Relaxed structures: C28H16N2

Hydrostatic pressure was applied to C28H16N2. The atoms and the lattice relaxed at each pressure.

C28H16N2 (C2/c), relaxed in HSE06+D3 (VASP) (doubtful: two programs disagree under rVV10):
{"group": "C2/c", "cell": {"a": 10.921, "b": 23.907, "c": 7.366, "beta": 97.46}, "sites": [["C", "4e", 0, 0.1432, 0.75], ["C", "4e", 0, 0.2025, 0.75], ["C", "4e", 0, 0.2531, 0.75], ["C", "4e", 0, 0.3122, 0.75], ["C", "4e", 0, 0.401, 0.25], ["C", "4e", 0, 0.4305, 0.75], ["C", "4e", 0, 0.46, 0.25], ["C", "4e", 0, 0.4894, 0.75], ["C", "8f", 0.0739, 0.0551, 0.8739], ["C", "8f", 0.078, 0.113, 0.8798], ["C", "8f", 0.0942, 0.3129, 0.2006], ["C", "8f", 0.0999, 0.3707, 0.2006], ["C", "8f", 0.1063, 0.3414, 0.7132], ["C", "8f", 0.1066, 0.4011, 0.7143], ["C", "8f", 0.1831, 0.0994, 0.3577], ["C", "8f", 0.1836, 0.1586, 0.3601], ["C", "8f", 0.2136, 0.3129, 0.6737], ["C", "8f", 0.2149, 0.4294, 0.6779], ["H", "8f", 0.1008, 0.0768, 0.3819], ["H", "8f", 0.1025, 0.1816, 0.3874], ["H", "8f", 0.1322, 0.0311, 0.976], ["H", "8f", 0.1388, 0.1344, 0.9851], ["H", "8f", 0.1696, 0.2889, 0.1574], ["H", "8f", 0.1796, 0.3921, 0.1621], ["H", "8f", 0.2116, 0.2677, 0.669], ["H", "8f", 0.2148, 0.4747, 0.6792], ["N", "4e", 0, 0.0261, 0.75], ["N", "4e", 0, 0.2837, 0.25]]}

C28H16N2 (C2/c), relaxed in r2SCAN+D3(BJ) (our DFT code) (doubtful: two programs disagree under rVV10):
{"group": "C2/c", "cell": {"a": 10.874, "b": 23.819, "c": 7.12, "beta": 97.34}, "sites": [["C", "4e", 0, 0.1422, 0.75], ["C", "4e", 0, 0.2015, 0.75], ["C", "4e", 0, 0.2524, 0.75], ["C", "4e", 0, 0.3116, 0.75], ["C", "4e", 0, 0.4005, 0.25], ["C", "4e", 0, 0.4307, 0.75], ["C", "4e", 0, 0.4595, 0.25], ["C", "4e", 0, 0.4896, 0.75], ["C", "8f", 0.0769, 0.0536, 0.8748], ["C", "8f", 0.0813, 0.1117, 0.8804], ["C", "8f", 0.0949, 0.3119, 0.1989], ["C", "8f", 0.1008, 0.37, 0.1993], ["C", "8f", 0.107, 0.341, 0.7108], ["C", "8f", 0.1074, 0.4011, 0.7126], ["C", "8f", 0.1808, 0.0994, 0.3615], ["C", "8f", 0.1815, 0.1587, 0.3649], ["C", "8f", 0.2147, 0.3125, 0.6692], ["C", "8f", 0.2161, 0.4295, 0.6753], ["H", "8f", 0.098, 0.0766, 0.385], ["H", "8f", 0.0998, 0.1818, 0.3926], ["H", "8f", 0.1372, 0.0294, 0.9779], ["H", "8f", 0.1444, 0.1333, 0.9861], ["H", "8f", 0.1705, 0.2877, 0.1539], ["H", "8f", 0.1809, 0.3916, 0.16], ["H", "8f", 0.2125, 0.2671, 0.6631], ["H", "8f", 0.2159, 0.475, 0.6776], ["N", "4e", 0, 0.0242, 0.75], ["N", "4e", 0, 0.2825, 0.25]]}

C28H16N2 (C2/c), relaxed in vdW-DF2 (VASP):
{"group": "C2/c", "cell": {"a": 11.075, "b": 24.043, "c": 7.289, "beta": 96.19}, "sites": [["C", "4e", 0, 0.1433, 0.75], ["C", "4e", 0, 0.2025, 0.75], ["C", "4e", 0, 0.2532, 0.75], ["C", "4e", 0, 0.3122, 0.75], ["C", "4e", 0, 0.4002, 0.25], ["C", "4e", 0, 0.4314, 0.75], ["C", "4e", 0, 0.4591, 0.25], ["C", "4e", 0, 0.4902, 0.75], ["C", "8f", 0.0759, 0.0548, 0.8711], ["C", "8f", 0.0798, 0.1128, 0.8763], ["C", "8f", 0.0954, 0.3117, 0.2014], ["C", "8f", 0.1007, 0.3696, 0.2015], ["C", "8f", 0.1067, 0.3417, 0.713], ["C", "8f", 0.1071, 0.4018, 0.7142], ["C", "8f", 0.1817, 0.0988, 0.3566], ["C", "8f", 0.1822, 0.1581, 0.3588], ["C", "8f", 0.2145, 0.3133, 0.6741], ["C", "8f", 0.2157, 0.4301, 0.6783], ["H", "8f", 0.0999, 0.0763, 0.3793], ["H", "8f", 0.1013, 0.1809, 0.3846], ["H", "8f", 0.135, 0.0308, 0.9702], ["H", "8f", 0.1414, 0.1342, 0.9781], ["H", "8f", 0.1709, 0.2877, 0.1594], ["H", "8f", 0.1804, 0.391, 0.1641], ["H", "8f", 0.2132, 0.2683, 0.6692], ["H", "8f", 0.2162, 0.4752, 0.6798], ["N", "4e", 0, 0.0254, 0.75], ["N", "4e", 0, 0.2821, 0.25]]}

C28H16N2 (C2/c), relaxed in r2SCAN+D4 (our DFT code):
{"group": "C2/c", "cell": {"a": 10.899, "b": 23.85, "c": 7.165, "beta": 97.32}, "sites": [["C", "4e", 0, 0.1426, 0.75], ["C", "4e", 0, 0.2018, 0.75], ["C", "4e", 0, 0.2527, 0.75], ["C", "4e", 0, 0.3117, 0.75], ["C", "4e", 0, 0.4007, 0.25], ["C", "4e", 0, 0.4307, 0.75], ["C", "4e", 0, 0.4596, 0.25], ["C", "4e", 0, 0.4895, 0.75], ["C", "8f", 0.0759, 0.0541, 0.875], ["C", "8f", 0.0802, 0.1121, 0.8807], ["C", "8f", 0.0946, 0.3123, 0.1989], ["C", "8f", 0.1004, 0.3702, 0.199], ["C", "8f", 0.1067, 0.3411, 0.7109], ["C", "8f", 0.1071, 0.4011, 0.7127], ["C", "8f", 0.1816, 0.0994, 0.3609], ["C", "8f", 0.1823, 0.1586, 0.3645], ["C", "8f", 0.2141, 0.3126, 0.6694], ["C", "8f", 0.2156, 0.4295, 0.6757], ["H", "8f", 0.099, 0.0766, 0.3844], ["H", "8f", 0.1009, 0.1817, 0.3923], ["H", "8f", 0.1354, 0.0299, 0.9783], ["H", "8f", 0.1427, 0.1336, 0.9866], ["H", "8f", 0.17, 0.2881, 0.1542], ["H", "8f", 0.1803, 0.3918, 0.1596], ["H", "8f", 0.2119, 0.2673, 0.6633], ["H", "8f", 0.2154, 0.4749, 0.6781], ["N", "4e", 0, 0.0247, 0.75], ["N", "4e", 0, 0.2828, 0.25]]}

C28H16N2 (C2/c), at 1.5 GPa, relaxed in HSE06+D3 (VASP):
{"group": "C2/c", "cell": {"a": 10.518, "b": 23.667, "c": 6.999, "beta": 99.04}, "sites": [["C", "4e", 0, 0.1413, 0.75], ["C", "4e", 0, 0.201, 0.75], ["C", "4e", 0, 0.252, 0.75], ["C", "4e", 0, 0.3116, 0.75], ["C", "4e", 0, 0.3994, 0.25], ["C", "4e", 0, 0.4308, 0.75], ["C", "4e", 0, 0.4589, 0.25], ["C", "4e", 0, 0.4901, 0.75], ["C", "8f", 0.0817, 0.0525, 0.8773], ["C", "8f", 0.086, 0.1109, 0.8833], ["C", "8f", 0.0974, 0.3108, 0.1998], ["C", "8f", 0.1036, 0.369, 0.2014], ["C", "8f", 0.1095, 0.341, 0.7111], ["C", "8f", 0.1097, 0.4012, 0.7118], ["C", "8f", 0.1742, 0.1588, 0.3669], ["C", "8f", 0.1744, 0.0991, 0.3663], ["C", "8f", 0.2199, 0.3123, 0.6692], ["C", "8f", 0.2204, 0.4299, 0.6711], ["H", "8f", 0.0899, 0.0761, 0.3921], ["H", "8f", 0.0905, 0.1821, 0.3946], ["H", "8f", 0.1462, 0.0283, 0.9826], ["H", "8f", 0.1525, 0.1327, 0.9919], ["H", "8f", 0.1749, 0.2866, 0.1543], ["H", "8f", 0.1864, 0.3909, 0.1648], ["H", "8f", 0.2176, 0.2667, 0.6635], ["H", "8f", 0.2193, 0.4756, 0.6716], ["N", "4e", 0, 0.0232, 0.75], ["N", "4e", 0, 0.2814, 0.25]]}

C28H16N2 (C2/c), at 1.5 GPa, relaxed in rVV10 (our DFT code):
{"group": "C2/c", "cell": {"a": 10.518, "b": 23.726, "c": 6.867, "beta": 99.03}, "sites": [["C", "4e", 0, 0.1404, 0.75], ["C", "4e", 0, 0.2001, 0.75], ["C", "4e", 0, 0.2515, 0.75], ["C", "4e", 0, 0.311, 0.75], ["C", "4e", 0, 0.3988, 0.25], ["C", "4e", 0, 0.4311, 0.75], ["C", "4e", 0, 0.4582, 0.25], ["C", "4e", 0, 0.4904, 0.75], ["C", "8f", 0.084, 0.0511, 0.8788], ["C", "8f", 0.0883, 0.1097, 0.8844], ["C", "8f", 0.0984, 0.3096, 0.1984], ["C", "8f", 0.1047, 0.3681, 0.2006], ["C", "8f", 0.1106, 0.3408, 0.7097], ["C", "8f", 0.1107, 0.4013, 0.7104], ["C", "8f", 0.1713, 0.1588, 0.3702], ["C", "8f", 0.1716, 0.099, 0.3701], ["C", "8f", 0.2218, 0.312, 0.667], ["C", "8f", 0.2218, 0.4301, 0.6683], ["H", "8f", 0.0865, 0.0758, 0.3953], ["H", "8f", 0.0868, 0.1823, 0.3975], ["H", "8f", 0.1496, 0.0267, 0.9857], ["H", "8f", 0.1563, 0.1317, 0.9939], ["H", "8f", 0.1763, 0.2853, 0.1511], ["H", "8f", 0.188, 0.3901, 0.1634], ["H", "8f", 0.2196, 0.2662, 0.661], ["H", "8f", 0.2208, 0.476, 0.6688], ["N", "4e", 0, 0.0214, 0.75], ["N", "4e", 0, 0.2797, 0.25]]}

C28H16N2 (C2/c), at 1.5 GPa, relaxed in r2SCAN+D3(BJ) (our DFT code):
{"group": "C2/c", "cell": {"a": 10.476, "b": 23.639, "c": 6.844, "beta": 99.15}, "sites": [["C", "4e", 0, 0.1408, 0.75], ["C", "4e", 0, 0.2004, 0.75], ["C", "4e", 0, 0.2517, 0.75], ["C", "4e", 0, 0.3111, 0.75], ["C", "4e", 0, 0.3995, 0.25], ["C", "4e", 0, 0.4308, 0.75], ["C", "4e", 0, 0.4588, 0.25], ["C", "4e", 0, 0.4899, 0.75], ["C", "8f", 0.0834, 0.0517, 0.8789], ["C", "8f", 0.0879, 0.1102, 0.8848], ["C", "8f", 0.098, 0.3106, 0.1984], ["C", "8f", 0.1043, 0.3689, 0.2005], ["C", "8f", 0.1102, 0.3407, 0.7094], ["C", "8f", 0.1104, 0.4011, 0.7104], ["C", "8f", 0.1725, 0.1589, 0.3714], ["C", "8f", 0.1728, 0.0991, 0.3708], ["C", "8f", 0.221, 0.3121, 0.6659], ["C", "8f", 0.2211, 0.4299, 0.6682], ["H", "8f", 0.0881, 0.076, 0.3966], ["H", "8f", 0.0885, 0.1822, 0.3996], ["H", "8f", 0.1487, 0.0273, 0.9858], ["H", "8f", 0.1558, 0.132, 0.9943], ["H", "8f", 0.1755, 0.2864, 0.1512], ["H", "8f", 0.1873, 0.3909, 0.1633], ["H", "8f", 0.2186, 0.2664, 0.6594], ["H", "8f", 0.2198, 0.4756, 0.6689], ["N", "4e", 0, 0.0222, 0.75], ["N", "4e", 0, 0.2809, 0.25]]}

C28H16N2 (C2/c), at 1.5 GPa, relaxed in vdW-DF2 (VASP):
{"group": "C2/c", "cell": {"a": 10.644, "b": 23.863, "c": 7.046, "beta": 98.54}, "sites": [["C", "4e", 0, 0.1417, 0.75], ["C", "4e", 0, 0.2012, 0.75], ["C", "4e", 0, 0.2522, 0.75], ["C", "4e", 0, 0.3115, 0.75], ["C", "4e", 0, 0.3995, 0.25], ["C", "4e", 0, 0.4313, 0.75], ["C", "4e", 0, 0.4587, 0.25], ["C", "4e", 0, 0.4904, 0.75], ["C", "8f", 0.0819, 0.0527, 0.8765], ["C", "8f", 0.086, 0.1111, 0.882], ["C", "8f", 0.0976, 0.3106, 0.199], ["C", "8f", 0.1034, 0.3689, 0.2004], ["C", "8f", 0.1097, 0.3412, 0.711], ["C", "8f", 0.1099, 0.4016, 0.7115], ["C", "8f", 0.174, 0.1585, 0.3677], ["C", "8f", 0.1742, 0.0989, 0.3673], ["C", "8f", 0.2202, 0.3126, 0.669], ["C", "8f", 0.2205, 0.4301, 0.6706], ["H", "8f", 0.0905, 0.076, 0.3926], ["H", "8f", 0.091, 0.1816, 0.3952], ["H", "8f", 0.1456, 0.0286, 0.9802], ["H", "8f", 0.1518, 0.1328, 0.9885], ["H", "8f", 0.1744, 0.2866, 0.1535], ["H", "8f", 0.1851, 0.3906, 0.1627], ["H", "8f", 0.2186, 0.2673, 0.6635], ["H", "8f", 0.2203, 0.4755, 0.6711], ["N", "4e", 0, 0.0232, 0.75], ["N", "4e", 0, 0.2809, 0.25]]}

C28H16N2 (C2/c), at 1.5 GPa, relaxed in r2SCAN+D4 (our DFT code):
{"group": "C2/c", "cell": {"a": 10.487, "b": 23.65, "c": 6.874, "beta": 99.12}, "sites": [["C", "4e", 0, 0.1409, 0.75], ["C", "4e", 0, 0.2005, 0.75], ["C", "4e", 0, 0.2518, 0.75], ["C", "4e", 0, 0.3112, 0.75], ["C", "4e", 0, 0.3996, 0.25], ["C", "4e", 0, 0.4308, 0.75], ["C", "4e", 0, 0.4589, 0.25], ["C", "4e", 0, 0.4899, 0.75], ["C", "8f", 0.0828, 0.0518, 0.8789], ["C", "8f", 0.0873, 0.1103, 0.8849], ["C", "8f", 0.0977, 0.3108, 0.1983], ["C", "8f", 0.1041, 0.3691, 0.2001], ["C", "8f", 0.11, 0.3407, 0.7095], ["C", "8f", 0.1102, 0.4011, 0.7105], ["C", "8f", 0.1731, 0.1588, 0.3713], ["C", "8f", 0.1733, 0.0991, 0.3704], ["C", "8f", 0.2206, 0.3121, 0.6659], ["C", "8f", 0.2209, 0.4299, 0.6686], ["H", "8f", 0.0886, 0.076, 0.3962], ["H", "8f", 0.0891, 0.1821, 0.3997], ["H", "8f", 0.1476, 0.0275, 0.9859], ["H", "8f", 0.1547, 0.1322, 0.9945], ["H", "8f", 0.1752, 0.2865, 0.1513], ["H", "8f", 0.1869, 0.391, 0.1626], ["H", "8f", 0.2182, 0.2665, 0.6594], ["H", "8f", 0.2197, 0.4756, 0.6695], ["N", "4e", 0, 0.0224, 0.75], ["N", "4e", 0, 0.2811, 0.25]]}

C28H16N2 (C2/c), at 3 GPa, relaxed in HSE06+D3 (VASP):
{"group": "C2/c", "cell": {"a": 10.291, "b": 23.535, "c": 6.787, "beta": 100.01}, "sites": [["C", "4e", 0, 0.1403, 0.75], ["C", "4e", 0, 0.2002, 0.75], ["C", "4e", 0, 0.2515, 0.75], ["C", "4e", 0, 0.3112, 0.75], ["C", "4e", 0, 0.3988, 0.25], ["C", "4e", 0, 0.4308, 0.75], ["C", "4e", 0, 0.4585, 0.25], ["C", "4e", 0, 0.4903, 0.75], ["C", "8f", 0.0859, 0.0512, 0.8801], ["C", "8f", 0.0902, 0.1098, 0.8864], ["C", "8f", 0.0992, 0.3099, 0.1989], ["C", "8f", 0.1059, 0.3684, 0.2017], ["C", "8f", 0.1114, 0.4012, 0.7099], ["C", "8f", 0.1114, 0.3407, 0.71], ["C", "8f", 0.1691, 0.1589, 0.3715], ["C", "8f", 0.1699, 0.099, 0.3731], ["C", "8f", 0.223, 0.4301, 0.666], ["C", "8f", 0.2236, 0.312, 0.6668], ["H", "8f", 0.0839, 0.1824, 0.3997], ["H", "8f", 0.0843, 0.0758, 0.4003], ["H", "8f", 0.1535, 0.0269, 0.9881], ["H", "8f", 0.1598, 0.1319, 0.9976], ["H", "8f", 0.1778, 0.2857, 0.1511], ["H", "8f", 0.1903, 0.3904, 0.1658], ["H", "8f", 0.2211, 0.476, 0.6653], ["H", "8f", 0.2211, 0.2662, 0.6608], ["N", "4e", 0, 0.0219, 0.75], ["N", "4e", 0, 0.2802, 0.25]]}

C28H16N2 (C2/c), at 3 GPa, relaxed in r2SCAN+D3(BJ) (our DFT code):
{"group": "C2/c", "cell": {"a": 10.255, "b": 23.492, "c": 6.679, "beta": 100.22}, "sites": [["C", "4e", 0, 0.1397, 0.75], ["C", "4e", 0, 0.1996, 0.75], ["C", "4e", 0, 0.2511, 0.75], ["C", "4e", 0, 0.3108, 0.75], ["C", "4e", 0, 0.3988, 0.25], ["C", "4e", 0, 0.4309, 0.75], ["C", "4e", 0, 0.4583, 0.25], ["C", "4e", 0, 0.4903, 0.75], ["C", "8f", 0.0873, 0.0503, 0.8817], ["C", "8f", 0.0918, 0.1091, 0.8878], ["C", "8f", 0.0995, 0.3096, 0.1975], ["C", "8f", 0.1063, 0.3682, 0.2009], ["C", "8f", 0.112, 0.4011, 0.7092], ["C", "8f", 0.1122, 0.3405, 0.7092], ["C", "8f", 0.1674, 0.1589, 0.3747], ["C", "8f", 0.1685, 0.0989, 0.3763], ["C", "8f", 0.2236, 0.4302, 0.6641], ["C", "8f", 0.2246, 0.3117, 0.6644], ["H", "8f", 0.082, 0.1824, 0.4033], ["H", "8f", 0.0829, 0.0755, 0.4037], ["H", "8f", 0.1555, 0.0258, 0.9912], ["H", "8f", 0.1623, 0.1312, 0.9998], ["H", "8f", 0.1779, 0.2853, 0.1481], ["H", "8f", 0.1908, 0.3905, 0.1649], ["H", "8f", 0.2214, 0.4762, 0.6637], ["H", "8f", 0.222, 0.2659, 0.6573], ["N", "4e", 0, 0.0207, 0.75], ["N", "4e", 0, 0.2796, 0.25]]}

C28H16N2 (C2/c), at 3 GPa, relaxed in vdW-DF2 (VASP):
{"group": "C2/c", "cell": {"a": 10.435, "b": 23.724, "c": 6.862, "beta": 99.48}, "sites": [["C", "4e", 0, 0.1406, 0.75], ["C", "4e", 0, 0.2003, 0.75], ["C", "4e", 0, 0.2516, 0.75], ["C", "4e", 0, 0.3111, 0.75], ["C", "4e", 0, 0.3988, 0.25], ["C", "4e", 0, 0.4313, 0.75], ["C", "4e", 0, 0.4582, 0.25], ["C", "4e", 0, 0.4906, 0.75], ["C", "8f", 0.0856, 0.0512, 0.8791], ["C", "8f", 0.0897, 0.1099, 0.8847], ["C", "8f", 0.0992, 0.3097, 0.1983], ["C", "8f", 0.1053, 0.3682, 0.2008], ["C", "8f", 0.1114, 0.4015, 0.7104], ["C", "8f", 0.1115, 0.3408, 0.7104], ["C", "8f", 0.1693, 0.1587, 0.3714], ["C", "8f", 0.1702, 0.0988, 0.3729], ["C", "8f", 0.2229, 0.4303, 0.6663], ["C", "8f", 0.2235, 0.3122, 0.6672], ["H", "8f", 0.085, 0.1819, 0.3992], ["H", "8f", 0.0856, 0.0757, 0.3996], ["H", "8f", 0.1521, 0.027, 0.9851], ["H", "8f", 0.1582, 0.1319, 0.9934], ["H", "8f", 0.1769, 0.2856, 0.1508], ["H", "8f", 0.1884, 0.3902, 0.164], ["H", "8f", 0.2217, 0.2667, 0.6614], ["H", "8f", 0.2219, 0.4759, 0.6657], ["N", "4e", 0, 0.0216, 0.75], ["N", "4e", 0, 0.2798, 0.25]]}

C28H16N2 (C2/c), at 3 GPa, relaxed in r2SCAN+D4 (our DFT code):
{"group": "C2/c", "cell": {"a": 10.266, "b": 23.512, "c": 6.702, "beta": 100.16}, "sites": [["C", "4e", 0, 0.1399, 0.75], ["C", "4e", 0, 0.1997, 0.75], ["C", "4e", 0, 0.2512, 0.75], ["C", "4e", 0, 0.3108, 0.75], ["C", "4e", 0, 0.3989, 0.25], ["C", "4e", 0, 0.4308, 0.75], ["C", "4e", 0, 0.4584, 0.25], ["C", "4e", 0, 0.4901, 0.75], ["C", "8f", 0.0867, 0.0504, 0.8816], ["C", "8f", 0.0913, 0.1092, 0.8879], ["C", "8f", 0.0993, 0.3097, 0.1975], ["C", "8f", 0.1061, 0.3683, 0.2006], ["C", "8f", 0.112, 0.4011, 0.7093], ["C", "8f", 0.112, 0.3405, 0.709], ["C", "8f", 0.168, 0.1589, 0.3748], ["C", "8f", 0.1689, 0.0989, 0.376], ["C", "8f", 0.2234, 0.4301, 0.6641], ["C", "8f", 0.2243, 0.3118, 0.6643], ["H", "8f", 0.0827, 0.1823, 0.4037], ["H", "8f", 0.0834, 0.0755, 0.4035], ["H", "8f", 0.1546, 0.026, 0.9911], ["H", "8f", 0.1614, 0.1313, 0.9999], ["H", "8f", 0.1778, 0.2855, 0.1484], ["H", "8f", 0.1904, 0.3905, 0.1642], ["H", "8f", 0.2212, 0.4761, 0.6638], ["H", "8f", 0.2217, 0.2659, 0.6574], ["N", "4e", 0, 0.0208, 0.75], ["N", "4e", 0, 0.2799, 0.25]]}

C28H16N2 (C2/c), at 6 GPa, relaxed in HSE06+D3 (VASP):
{"group": "C2/c", "cell": {"a": 10.005, "b": 23.317, "c": 6.529, "beta": 101.3}, "sites": [["C", "4e", 0, 0.1388, 0.75], ["C", "4e", 0, 0.1992, 0.75], ["C", "4e", 0, 0.2508, 0.75], ["C", "4e", 0, 0.3109, 0.75], ["C", "4e", 0, 0.3975, 0.25], ["C", "4e", 0, 0.4311, 0.75], ["C", "4e", 0, 0.4575, 0.25], ["C", "4e", 0, 0.4909, 0.75], ["C", "8f", 0.0911, 0.0492, 0.8844], ["C", "8f", 0.0954, 0.1083, 0.891], ["C", "8f", 0.1014, 0.3082, 0.1974], ["C", "8f", 0.1086, 0.3671, 0.2024], ["C", "8f", 0.1136, 0.4014, 0.7083], ["C", "8f", 0.1141, 0.3406, 0.7094], ["C", "8f", 0.1622, 0.1588, 0.3767], ["C", "8f", 0.1642, 0.0985, 0.381], ["C", "8f", 0.2262, 0.4307, 0.6594], ["C", "8f", 0.2287, 0.3117, 0.6645], ["H", "8f", 0.0753, 0.1825, 0.4057], ["H", "8f", 0.0775, 0.0748, 0.4105], ["H", "8f", 0.1625, 0.0247, 0.9965], ["H", "8f", 0.1683, 0.1308, 0.0062], ["H", "8f", 0.1813, 0.284, 0.1467], ["H", "8f", 0.1951, 0.3896, 0.1683], ["H", "8f", 0.2226, 0.4769, 0.657], ["H", "8f", 0.2259, 0.2656, 0.6577], ["N", "4e", 0, 0.0196, 0.75], ["N", "4e", 0, 0.2783, 0.25]]}

C28H16N2 (C2/c), at 6 GPa, relaxed in r2SCAN+D3(BJ) (our DFT code):
{"group": "C2/c", "cell": {"a": 9.991, "b": 23.298, "c": 6.461, "beta": 101.44}, "sites": [["C", "4e", 0, 0.1384, 0.75], ["C", "4e", 0, 0.1986, 0.75], ["C", "4e", 0, 0.2505, 0.75], ["C", "4e", 0, 0.3104, 0.75], ["C", "4e", 0, 0.3976, 0.25], ["C", "4e", 0, 0.4311, 0.75], ["C", "4e", 0, 0.4574, 0.25], ["C", "4e", 0, 0.4907, 0.75], ["C", "8f", 0.0919, 0.0484, 0.8857], ["C", "8f", 0.0965, 0.1076, 0.8921], ["C", "8f", 0.1014, 0.308, 0.1962], ["C", "8f", 0.1089, 0.367, 0.2016], ["C", "8f", 0.1143, 0.4012, 0.7082], ["C", "8f", 0.1147, 0.3402, 0.7089], ["C", "8f", 0.1611, 0.1588, 0.3788], ["C", "8f", 0.1633, 0.0984, 0.3832], ["C", "8f", 0.2265, 0.4307, 0.658], ["C", "8f", 0.2294, 0.3114, 0.663], ["H", "8f", 0.074, 0.1825, 0.4081], ["H", "8f", 0.0768, 0.0746, 0.4129], ["H", "8f", 0.1636, 0.0238, 0.999], ["H", "8f", 0.1701, 0.1303, 0.0074], ["H", "8f", 0.181, 0.2838, 0.1435], ["H", "8f", 0.1953, 0.3897, 0.1673], ["H", "8f", 0.2225, 0.4769, 0.6558], ["H", "8f", 0.2264, 0.2653, 0.6551], ["N", "4e", 0, 0.0187, 0.75], ["N", "4e", 0, 0.2779, 0.25]]}

C28H16N2 (C2/c), at 6 GPa, relaxed in rVV10 (VASP):
{"group": "C2/c", "cell": {"a": 10.036, "b": 23.397, "c": 6.47, "beta": 101.39}, "sites": [["C", "4e", 0, 0.1382, 0.75], ["C", "4e", 0, 0.1984, 0.75], ["C", "4e", 0, 0.2504, 0.75], ["C", "4e", 0, 0.3104, 0.75], ["C", "4e", 0, 0.3972, 0.25], ["C", "4e", 0, 0.4313, 0.75], ["C", "4e", 0, 0.457, 0.25], ["C", "4e", 0, 0.491, 0.75], ["C", "8f", 0.0926, 0.048, 0.8859], ["C", "8f", 0.097, 0.1074, 0.8919], ["C", "8f", 0.102, 0.3073, 0.1962], ["C", "8f", 0.1093, 0.3665, 0.202], ["C", "8f", 0.1144, 0.4014, 0.7079], ["C", "8f", 0.115, 0.3403, 0.7091], ["C", "8f", 0.1602, 0.1588, 0.3787], ["C", "8f", 0.1627, 0.0983, 0.3839], ["C", "8f", 0.2268, 0.4309, 0.6573], ["C", "8f", 0.2299, 0.3114, 0.6634], ["H", "8f", 0.0729, 0.1827, 0.4073], ["H", "8f", 0.0758, 0.0744, 0.4129], ["H", "8f", 0.1646, 0.0234, 0.9994], ["H", "8f", 0.1707, 0.1301, 0.0072], ["H", "8f", 0.1817, 0.2831, 0.1432], ["H", "8f", 0.1961, 0.3892, 0.1682], ["H", "8f", 0.2229, 0.4773, 0.6547], ["H", "8f", 0.227, 0.2652, 0.656], ["N", "4e", 0, 0.0181, 0.75], ["N", "4e", 0, 0.2771, 0.25]]}

C28H16N2 (C2/c), at 6 GPa, relaxed in r2SCAN+D4 (our DFT code):
{"group": "C2/c", "cell": {"a": 9.999, "b": 23.301, "c": 6.476, "beta": 101.39}, "sites": [["C", "4e", 0, 0.1385, 0.75], ["C", "4e", 0, 0.1987, 0.75], ["C", "4e", 0, 0.2505, 0.75], ["C", "4e", 0, 0.3105, 0.75], ["C", "4e", 0, 0.3977, 0.25], ["C", "4e", 0, 0.431, 0.75], ["C", "4e", 0, 0.4575, 0.25], ["C", "4e", 0, 0.4907, 0.75], ["C", "8f", 0.0916, 0.0486, 0.8854], ["C", "8f", 0.0962, 0.1078, 0.8918], ["C", "8f", 0.1012, 0.3082, 0.1961], ["C", "8f", 0.1087, 0.3672, 0.2014], ["C", "8f", 0.114, 0.4012, 0.7081], ["C", "8f", 0.1145, 0.3403, 0.7088], ["C", "8f", 0.1616, 0.1588, 0.3789], ["C", "8f", 0.1639, 0.0984, 0.3832], ["C", "8f", 0.2261, 0.4307, 0.6582], ["C", "8f", 0.229, 0.3115, 0.6629], ["H", "8f", 0.0746, 0.1825, 0.4083], ["H", "8f", 0.0773, 0.0746, 0.4129], ["H", "8f", 0.163, 0.024, 0.9986], ["H", "8f", 0.1694, 0.1303, 0.0072], ["H", "8f", 0.1808, 0.284, 0.1437], ["H", "8f", 0.1949, 0.3898, 0.1668], ["H", "8f", 0.2223, 0.4769, 0.6561], ["H", "8f", 0.2261, 0.2653, 0.6551], ["N", "4e", 0, 0.0188, 0.75], ["N", "4e", 0, 0.2781, 0.25]]}
